Crystal record: Ga3AlBP5 (Imm2)

This crystal was modelled from Ga3AlBAs5 (Imm2; itself made from GaAs by substitution) by replacing As by P.

The geometry is from r2SCAN (our DFT code, 500 eV cutoff) under symmetry constraints. Single-point runs followed with the hybrid HSE06 (our DFT code).

Computing times, on virtual CPUs of a shared AMD EPYC server
Method | k-points | One run
r2SCAN (our DFT code) | 7×7×7 | 1.8 min on 1 CPU
HSE06 (our DFT code) | 4×4×4 | 51 s on 2 CPUs
HISS (our DFT code) | 4×4×4 | 41 s on 2 CPUs
One run is the wall time to compute the 10-atom cell from scratch, at fixed geometry with those k-points, plus any analysis of its bands, orbitals and charges, which differs between methods.

The formation energy's elemental references include orthorhombic P. For the thermal conductivity, force constants were fitted to randomly displaced supercells, with k-meshes of their own, for the phonons' Boltzmann equation with three-phonon, four-phonon and isotope scattering. The crystal is perfect, ordered and at its 0 K volume, and conduction and scattering by electrons are left out. With r2SCAN or PBEsol, half of about 90 measured crystals came within a fifth and nine in ten within a factor of 2, not counting the softest and most anharmonic, for which no value is given. A random alloy can conduct several times less than an ordered one, and tens of times less if its masses differ widely. A learned potential lacks long-range dipole forces, and is typically 10 to 25% from DFT.

data_Ga3AlBP5
_symmetry_space_group_name_H-M 'Imm2'
_symmetry_Int_Tables_number 44
_cell_length_a 3.704
_cell_length_b 3.715
_cell_length_c 26.865
_cell_angle_alpha 90
_cell_angle_beta 90
_cell_angle_gamma 90
loop_
_atom_site_label
_atom_site_fract_x
_atom_site_fract_y
_atom_site_fract_z
B1 0 0 0.0006
Al1 0 0 0.4071
Ga1 0 0 0.8019
Ga2 0 0 0.1973
Ga3 0 0 0.5928
P1 0 0.5 0.3545
P2 0.5 0 0.2497
P3 0 0.5 0.1451
P4 0.5 0 0.0401
P5 0.5 0 0.4609

Method | Band gap (eV) | Formation energy (eV/atom) | Volume per atom (Å³) | Mean lattice thermal conductivity at 300 K (W/(m K))
r2SCAN | 0.95 | −0.410 | 18.48 | 28.3
HSE06 | 1.45 | n/a | n/a | n/a

In r2SCAN the gap is direct; the valence edge is mainly P p. The tight-binding model GFN1-xTB disagrees on the volume per atom, giving 20.07 Å³. PBEsol in the program VASP disagrees on the band gap, giving 0.55 eV.

At 0 K, r2SCAN finds no imaginary vibration at the zone centre.